Relaxed structures: Li2SrNb2O7

Biaxial strain was applied to Li2SrNb2O7 in the (001) plane. Positive strain is tensile. The atoms and the rest of the lattice relaxed, so that the only stress is the imposed one.

Li2SrNb2O7 (I4/mmm), unstable to distortion according to a learned potential, relaxed in HSE06 (VASP):
{"group": "I4/mmm", "cell": {"a": 3.937, "c": 18.156}, "sites": [["Li", "4d", 0, 0.5, 0.25], ["Nb", "4e", 0, 0, 0.3848], ["O", "2b", 0, 0, 0.5], ["O", "4e", 0, 0, 0.2826], ["O", "8g", 0, 0.5, 0.1049], ["Sr", "2a", 0, 0, 0]]}

Li2SrNb2O7 (I4/mmm), -1% biaxial strain in the (001) plane, relaxed in HSE06 (VASP):
{"group": "I4/mmm", "cell": {"a": 3.898, "c": 18.407}, "sites": [["Li", "4d", 0, 0.5, 0.25], ["Nb", "4e", 0, 0, 0.3852], ["O", "2b", 0, 0, 0.5], ["O", "4e", 0, 0, 0.2841], ["O", "8g", 0, 0.5, 0.1039], ["Sr", "2a", 0, 0, 0]]}

Li2SrNb2O7 (I4/mmm), -1% biaxial strain in the (001) plane, relaxed in r2SCAN (VASP):
{"group": "I4/mmm", "cell": {"a": 3.921, "c": 18.215}, "sites": [["Li", "4d", 0, 0.5, 0.25], ["Nb", "4e", 0, 0, 0.3838], ["O", "2b", 0, 0, 0.5], ["O", "4e", 0, 0, 0.2811], ["O", "8g", 0, 0.5, 0.1052], ["Sr", "2a", 0, 0, 0]]}

Li2SrNb2O7 (I4/mmm), -0.5% biaxial strain in the (001) plane, relaxed in HSE06 (VASP):
{"group": "I4/mmm", "cell": {"a": 3.917, "c": 18.28}, "sites": [["Li", "4d", 0, 0.5, 0.25], ["Nb", "4e", 0, 0, 0.385], ["O", "2b", 0, 0, 0.5], ["O", "4e", 0, 0, 0.2834], ["O", "8g", 0, 0.5, 0.1044], ["Sr", "2a", 0, 0, 0]]}

Li2SrNb2O7 (I4/mmm), -0.5% biaxial strain in the (001) plane, relaxed in PBEsol (Quantum ESPRESSO):
{"group": "I4/mmm", "cell": {"a": 3.925, "c": 18.1}, "sites": [["Li", "4d", 0, 0.5, 0.25], ["Nb", "4e", 0, 0, 0.3846], ["O", "2b", 0, 0, 0.5], ["O", "4e", 0, 0, 0.2812], ["O", "8g", 0, 0.5, 0.1044], ["Sr", "2a", 0, 0, 0]]}

Li2SrNb2O7 (I4/mmm), -0.5% biaxial strain in the (001) plane, relaxed in r2SCAN (VASP):
{"group": "I4/mmm", "cell": {"a": 3.941, "c": 18.077}, "sites": [["Li", "4d", 0, 0.5, 0.25], ["Nb", "4e", 0, 0, 0.3835], ["O", "2b", 0, 0, 0.5], ["O", "4e", 0, 0, 0.2802], ["O", "8g", 0, 0.5, 0.1058], ["Sr", "2a", 0, 0, 0]]}

Li2SrNb2O7 (I4/mmm), +0.5% biaxial strain in the (001) plane, relaxed in HSE06 (VASP):
{"group": "I4/mmm", "cell": {"a": 3.957, "c": 18.034}, "sites": [["Li", "4d", 0, 0.5, 0.25], ["Nb", "4e", 0, 0, 0.3845], ["O", "2b", 0, 0, 0.5], ["O", "4e", 0, 0, 0.2818], ["O", "8g", 0, 0.5, 0.1055], ["Sr", "2a", 0, 0, 0]]}

Li2SrNb2O7 (I4/mmm), +0.5% biaxial strain in the (001) plane, relaxed in PBEsol (Quantum ESPRESSO):
{"group": "I4/mmm", "cell": {"a": 3.964, "c": 17.85}, "sites": [["Li", "4d", 0, 0.5, 0.25], ["Nb", "4e", 0, 0, 0.384], ["O", "2b", 0, 0, 0.5], ["O", "4e", 0, 0, 0.2795], ["O", "8g", 0, 0.5, 0.1056], ["Sr", "2a", 0, 0, 0]]}

Li2SrNb2O7 (I4/mmm), +0.5% biaxial strain in the (001) plane, relaxed in r2SCAN (VASP):
{"group": "I4/mmm", "cell": {"a": 3.981, "c": 17.823}, "sites": [["Li", "4d", 0, 0.5, 0.25], ["Nb", "4e", 0, 0, 0.3829], ["O", "2b", 0, 0, 0.5], ["O", "4e", 0, 0, 0.2784], ["O", "8g", 0, 0.5, 0.107], ["Sr", "2a", 0, 0, 0]]}

Li2SrNb2O7 (I4/mmm), +1% biaxial strain in the (001) plane, relaxed in HSE06 (VASP):
{"group": "I4/mmm", "cell": {"a": 3.976, "c": 17.913}, "sites": [["Li", "4d", 0, 0.5, 0.25], ["Nb", "4e", 0, 0, 0.3843], ["O", "2b", 0, 0, 0.5], ["O", "4e", 0, 0, 0.281], ["O", "8g", 0, 0.5, 0.106], ["Sr", "2a", 0, 0, 0]]}

Li2SrNb2O7 (I4/mmm), +1% biaxial strain in the (001) plane, relaxed in r2SCAN (VASP):
{"group": "I4/mmm", "cell": {"a": 4.0, "c": 17.704}, "sites": [["Li", "4d", 0, 0.5, 0.25], ["Nb", "4e", 0, 0, 0.3826], ["O", "2b", 0, 0, 0.5], ["O", "4e", 0, 0, 0.2776], ["O", "8g", 0, 0.5, 0.1076], ["Sr", "2a", 0, 0, 0]]}

Li2SrNb2O7 (I4/mmm), +1% biaxial strain in the (001) plane, other dimensions held, relaxed in HSE06 (VASP):
{"group": "I4/mmm", "cell": {"a": 3.976, "c": 18.156}, "sites": [["Li", "4d", 0, 0.5, 0.25], ["Nb", "4e", 0, 0, 0.3853], ["O", "2b", 0, 0, 0.5], ["O", "4e", 0, 0, 0.2832], ["O", "8g", 0, 0.5, 0.1049], ["Sr", "2a", 0, 0, 0]]}

Li2SrNb2O7 (I4/mmm), +1% biaxial strain in the (001) plane, other dimensions held, relaxed in PBEsol (Quantum ESPRESSO):
{"group": "I4/mmm", "cell": {"a": 3.984, "c": 17.973}, "sites": [["Li", "4d", 0, 0.5, 0.25], ["Nb", "4e", 0, 0, 0.3848], ["O", "2b", 0, 0, 0.5], ["O", "4e", 0, 0, 0.2809], ["O", "8g", 0, 0.5, 0.105], ["Sr", "2a", 0, 0, 0]]}

Li2SrNb2O7 (I4/mmm), +1% biaxial strain in the (001) plane, other dimensions held, relaxed in r2SCAN (VASP):
{"group": "I4/mmm", "cell": {"a": 4.0, "c": 17.947}, "sites": [["Li", "4d", 0, 0.5, 0.25], ["Nb", "4e", 0, 0, 0.3837], ["O", "2b", 0, 0, 0.5], ["O", "4e", 0, 0, 0.2799], ["O", "8g", 0, 0.5, 0.1064], ["Sr", "2a", 0, 0, 0]]}
